Relaxed structures from a DFT study of Mo on In's site in InP (F-43m)

They can include metastable forms, forms that only their symmetry keeps from distorting, and reference structures, such as a clean host or a free molecule. Many lattices were held, and may come from another functional.

A supercell with the defect (31 In, 1 Mo and 32 P atoms, charge +1, net moment 2 μB), relaxed in r2SCAN:
64
Lattice="0 11.8937 0 -11.8937 0 0 0 0 11.8937" pbc="T T T"
In -5.947 -0.001 0
Mo 0 0 0
In -2.96 2.96 0.021
In -5.947 5.946 0.001
In 0 5.947 0
In -8.934 8.934 0.021
P -10.513 1.38 1.381
P -1.381 10.513 1.381
P -4.464 1.485 1.485
P -7.449 4.444 1.483
P -1.485 4.464 1.485
P -10.409 7.43 1.485
P -4.445 7.448 1.483
P -7.43 10.408 1.485
In -2.96 0.021 2.96
In -5.949 2.975 2.976
In -0.021 2.96 2.96
In -8.919 5.945 2.976
In -2.975 5.948 2.976
In -11.873 8.933 2.96
In -5.945 8.918 2.976
In -8.934 11.873 2.96
P -7.449 1.482 4.446
P -10.412 4.445 4.446
P -1.482 7.448 4.445
P -4.445 10.411 4.445
P -1.485 1.485 4.464
P -4.461 4.46 4.461
P -7.433 7.432 4.461
P -10.408 10.408 4.464
In 0 -0.001 5.947
In -8.918 2.975 5.945
In -2.976 2.975 5.949
In -5.947 5.946 5.948
In -0.001 5.946 5.948
In -8.919 8.917 5.949
In -2.976 8.918 5.945
In -5.947 11.892 5.948
P -10.409 1.485 7.43
P -4.445 1.482 7.449
P -1.483 4.444 7.449
P -7.433 4.46 7.434
P -10.412 7.448 7.449
P -4.461 7.433 7.434
P -7.449 10.41 7.45
P -1.485 10.408 7.43
In -8.934 0.021 8.934
In -11.873 2.96 8.934
In -5.945 2.975 8.919
In -8.918 5.948 8.919
In -2.976 5.945 8.919
In -5.949 8.917 8.919
In -0.021 8.933 8.934
In -2.96 11.873 8.934
P -7.43 1.485 10.409
P -4.445 4.445 10.412
P -10.409 4.464 10.409
P -7.449 7.448 10.412
P -1.485 7.429 10.409
P -4.464 10.408 10.409
P -1.381 1.38 10.513
P -10.513 10.513 10.513
In -8.934 2.96 11.873
In -2.96 8.933 11.873

A supercell with the defect (107 In, 1 Mo and 108 P atoms, charge +1, net moment 2 μB), relaxed in r2SCAN:
216
Lattice="0 17.8406 0 -17.8406 0 0 0 0 17.8406" pbc="T T T"
In -11.882 0 0
In -5.959 0 0
In -8.92 2.975 0
In -2.959 2.958 0.023
In -11.906 5.934 -0.002
In -5.935 5.935 0.002
In 0 5.958 0
In -14.866 8.92 0
In -8.92 8.921 0
In -2.975 8.92 0
In -11.906 11.906 0.002
In -5.934 11.906 -0.001
In 0 11.881 0
In -14.883 14.882 0.023
In -8.921 14.866 0
P -16.462 1.379 1.381
P -1.373 16.468 1.373
P -10.404 1.487 1.487
P -4.466 1.484 1.484
P -13.404 4.436 1.484
P -7.432 4.459 1.485
P -1.484 4.466 1.484
P -16.353 7.436 1.487
P -10.414 7.427 1.482
P -4.459 7.432 1.485
P -13.382 10.409 1.485
P -7.426 10.414 1.482
P -1.487 10.404 1.488
P -16.357 13.375 1.484
P -10.409 13.382 1.485
P -4.435 13.406 1.483
P -13.375 16.357 1.484
P -7.436 16.353 1.488
In -8.921 0 2.975
In -2.956 0.022 2.956
In -11.895 2.97 2.97
In -5.951 2.978 2.979
In -0.023 2.958 2.959
In -14.871 5.945 2.969
In -8.922 5.947 2.972
In -2.979 5.95 2.979
In -11.894 8.918 2.971
In -5.947 8.922 2.972
In 0 8.92 2.975
In -14.863 11.89 2.979
In -8.919 11.894 2.972
In -2.97 11.896 2.97
In -17.819 14.884 2.956
In -11.891 14.862 2.979
In -5.945 14.871 2.97
In -14.883 17.818 2.959
P -13.404 1.484 4.436
P -16.356 4.436 4.436
P -1.484 13.406 4.435
P -4.435 16.357 4.435
P -7.433 1.485 4.459
P -1.484 1.484 4.466
P -10.41 4.457 4.457
P -4.462 4.461 4.462
P -13.384 7.43 4.457
P -7.434 7.434 4.458
P -1.485 7.432 4.459
P -16.356 10.408 4.459
P -10.406 10.406 4.457
P -4.457 10.411 4.457
P -13.379 13.379 4.462
P -7.43 13.384 4.457
P -16.357 16.356 4.466
P -10.409 16.355 4.459
In -5.934 0.002 5.934
In -14.871 2.97 5.946
In -8.922 2.972 5.947
In -11.895 5.946 5.946
In -0.002 5.934 5.934
In -5.95 5.95 5.95
In -14.869 8.919 5.947
In -8.92 8.92 5.947
In -2.972 8.922 5.947
In -11.891 11.891 5.95
In -5.946 11.895 5.946
In 0.001 11.907 5.934
In -8.919 14.869 5.947
In -2.97 14.871 5.945
In -11.906 17.839 5.935
In 0 0 5.959
In -2.979 2.978 5.951
In -14.863 14.862 5.951
P -16.353 1.487 7.437
P -10.414 1.483 7.426
P -4.459 1.485 7.433
P -13.384 4.457 7.43
P -7.434 4.458 7.434
P -1.485 4.459 7.432
P -16.358 7.426 7.426
P -10.408 7.433 7.432
P -4.458 7.434 7.434
P -13.383 10.407 7.434
P -7.433 10.408 7.433
P -1.482 10.414 7.426
P -16.356 13.382 7.433
P -10.406 13.383 7.434
P -4.457 13.384 7.43
P -13.382 16.355 7.432
P -7.426 16.359 7.426
P -1.487 16.353 7.437
In -14.866 0 8.921
In -8.92 0 8.92
In -2.975 0 8.921
In -11.894 2.972 8.919
In -5.947 2.972 8.922
In 0 2.975 8.92
In -14.869 5.947 8.919
In -8.92 5.947 8.92
In -2.972 5.947 8.922
In -11.893 8.92 8.92
In -5.947 8.92 8.92
In 0 8.921 8.92
In -14.869 11.894 8.922
In -8.92 11.894 8.92
In -2.972 11.894 8.919
In -11.894 14.869 8.922
In -5.947 14.869 8.918
In 0 14.866 8.921
P -13.382 1.486 10.409
P -7.426 1.483 10.414
P -1.487 1.487 10.404
P -16.355 4.459 10.408
P -10.406 4.458 10.406
P -4.457 4.457 10.411
P -13.382 7.434 10.406
P -7.432 7.433 10.408
P -1.482 7.427 10.414
P -16.358 10.414 10.414
P -10.408 10.408 10.408
P -4.458 10.407 10.406
P -13.384 13.384 10.411
P -7.434 13.383 10.406
P -1.485 13.382 10.409
P -16.353 16.354 10.404
P -10.414 16.359 10.414
P -4.459 16.355 10.409
In -11.906 0.002 11.906
In -5.935 -0.002 11.906
In 0 0 11.882
In -14.862 2.978 11.891
In -8.919 2.972 11.894
In -2.969 2.97 11.895
In -17.839 5.935 11.906
In -11.891 5.95 11.891
In -5.946 5.946 11.895
In -14.869 8.921 11.894
In -8.92 8.92 11.893
In -2.972 8.918 11.894
In -11.895 11.895 11.895
In -5.95 11.891 11.891
In -0.002 11.906 11.906
In -14.871 14.871 11.895
In -8.922 14.869 11.894
In -2.979 14.862 11.891
P -16.356 1.484 13.375
P -10.409 1.486 13.382
P -4.436 1.484 13.404
P -1.484 4.436 13.404
P -13.379 4.462 13.379
P -7.43 4.457 13.384
P -16.355 7.432 13.382
P -10.406 7.434 13.382
P -4.457 7.43 13.384
P -13.384 10.41 13.384
P -7.434 10.407 13.383
P -1.485 10.409 13.382
P -16.357 13.404 13.404
P -10.411 13.384 13.384
P -4.462 13.379 13.38
P -13.404 16.357 13.404
P -7.432 16.355 13.382
P -1.484 16.357 13.375
In -14.883 0.022 14.883
In -8.921 0 14.866
In -17.819 2.958 14.883
In -11.891 2.978 14.862
In -5.946 2.97 14.871
In -8.919 5.947 14.869
In -2.969 5.945 14.871
In -14.862 5.95 14.862
In -11.894 8.921 14.869
In -5.947 8.919 14.869
In 0 8.92 14.866
In -14.871 11.895 14.871
In -8.922 11.894 14.869
In -2.979 11.89 14.863
In -11.895 14.871 14.871
In -5.951 14.862 14.863
In -0.023 14.882 14.883
In -2.959 17.818 14.882
P -13.375 1.484 16.356
P -7.437 1.487 16.353
P -4.437 4.436 16.356
P -16.356 4.465 16.356
P -10.409 4.459 16.355
P -13.382 7.432 16.355
P -7.426 7.426 16.358
P -1.487 7.436 16.353
P -16.353 10.404 16.353
P -10.414 10.414 16.358
P -4.459 10.408 16.356
P -13.405 13.404 16.357
P -7.432 13.382 16.356
P -1.484 13.375 16.357
P -10.404 16.354 16.353
P -4.466 16.356 16.357
P -1.381 1.379 16.462
P -16.462 16.46 16.462
Mo -17.836 0.005 17.836
In -14.883 2.957 17.819
In -2.956 14.884 17.818

A supercell with the defect (31 In, 1 Mo and 32 P atoms, charge +1, net moment 2 μB), relaxed in HSE06 with r2SCAN's correction to the forces for the k-mesh:
64
Lattice="0 11.8446 0 -11.8446 0 0 0 0 11.8446" pbc="T T T"
In -5.923 -0.001 0
Mo -0.001 -0.001 0.001
In -2.952 2.95 0.024
In -5.923 5.922 0.001
In 0 5.922 0.001
In -8.895 8.893 0.024
P -10.461 1.384 1.38
P -1.382 10.463 1.381
P -4.445 1.479 1.478
P -7.416 4.428 1.475
P -1.478 4.447 1.478
P -10.365 7.4 1.478
P -4.427 7.418 1.476
P -7.398 10.367 1.478
In -2.951 0.02 2.951
In -0.024 2.949 2.952
In -5.925 2.962 2.964
In -8.882 5.92 2.963
In -2.964 5.923 2.964
In -11.825 8.894 2.951
In -5.921 8.881 2.964
In -8.895 11.821 2.951
P -7.416 1.477 4.426
P -1.478 1.479 4.445
P -10.367 4.428 4.426
P -4.441 4.443 4.441
P -7.402 7.404 4.441
P -1.476 7.418 4.427
P -10.365 10.366 4.444
P -4.427 10.369 4.427
In -5.923 -0.001 5.923
In 0 -0.001 5.923
In -8.882 2.963 5.921
In -2.963 2.962 5.925
In -5.923 5.922 5.923
In -0.001 5.921 5.923
In -8.882 8.881 5.925
In -2.964 8.881 5.921
P -10.364 1.48 7.397
P -4.426 1.478 7.416
P -7.401 4.443 7.401
P -1.476 4.428 7.416
P -10.367 7.419 7.416
P -4.441 7.404 7.402
P -7.417 10.369 7.416
P -1.478 10.367 7.398
In -8.895 0.022 8.895
In -11.823 2.95 8.894
In -5.92 2.963 8.882
In -8.882 5.924 8.882
In -2.963 5.92 8.882
In -5.925 8.881 8.882
In -0.024 8.893 8.895
In -2.951 11.821 8.895
P -7.398 1.48 10.364
P -10.364 4.447 10.364
P -4.426 4.428 10.367
P -7.416 7.419 10.367
P -1.478 7.4 10.365
P -4.445 10.366 10.365
P -1.381 1.383 10.461
P -10.462 10.464 10.461
In -8.894 2.951 11.823
In -2.951 8.894 11.824

A supercell with the defect (31 In, 1 Mo and 32 P atoms, charge +1, net moment 2 μB), relaxed in PBEsol with r2SCAN's correction to the forces for the k-mesh:
64
Lattice="0 11.8636 0 -11.8636 0 0 0 0 11.8636" pbc="T T T"
In -5.932 0 0
In -2.949 2.948 0.017
In -5.933 5.931 0.001
In 0 5.931 0
In -8.916 8.915 0.017
Mo -0.002 11.862 0.001
P -10.5 1.364 1.36
P -1.361 10.502 1.361
P -4.45 1.482 1.479
P -7.429 4.434 1.479
P -1.478 4.453 1.478
P -10.382 7.414 1.478
P -4.432 7.431 1.479
P -7.411 10.385 1.478
In -0.017 2.948 2.948
In -8.916 11.847 2.948
In -2.951 0.017 2.951
In -5.933 2.965 2.968
In -8.898 5.931 2.968
In -2.968 5.929 2.968
In -11.847 8.912 2.951
In -5.934 8.895 2.968
P -7.43 1.479 4.432
P -1.479 1.481 4.45
P -10.384 4.434 4.432
P -4.449 4.449 4.449
P -7.414 7.415 4.449
P -1.479 7.431 4.433
P -10.382 10.385 4.449
P -4.433 10.385 4.433
In -5.933 -0.001 5.933
In 0 0 5.932
In -8.897 2.967 5.932
In -2.968 2.965 5.933
In -5.933 5.931 5.933
In -0.001 5.931 5.933
In -8.898 8.896 5.933
In -2.969 8.895 5.934
P -10.382 1.482 7.41
P -4.432 1.479 7.429
P -1.478 4.434 7.429
P -7.413 4.45 7.413
P -10.384 7.432 7.429
P -4.449 7.415 7.414
P -7.43 10.385 7.43
P -1.478 10.386 7.411
In -8.916 0.016 8.916
In -11.847 2.948 8.915
In -5.932 2.966 8.897
In -8.897 5.932 8.897
In -2.967 5.931 8.899
In -5.933 8.895 8.899
In -0.017 8.915 8.916
In -2.948 11.847 8.916
P -7.411 1.482 10.382
P -4.432 4.434 10.384
P -10.382 4.453 10.382
P -7.43 7.431 10.384
P -1.478 7.414 10.382
P -4.45 10.385 10.382
P -1.361 1.364 10.5
P -10.5 10.503 10.5
In -8.915 2.948 11.847
In -2.951 8.913 11.847
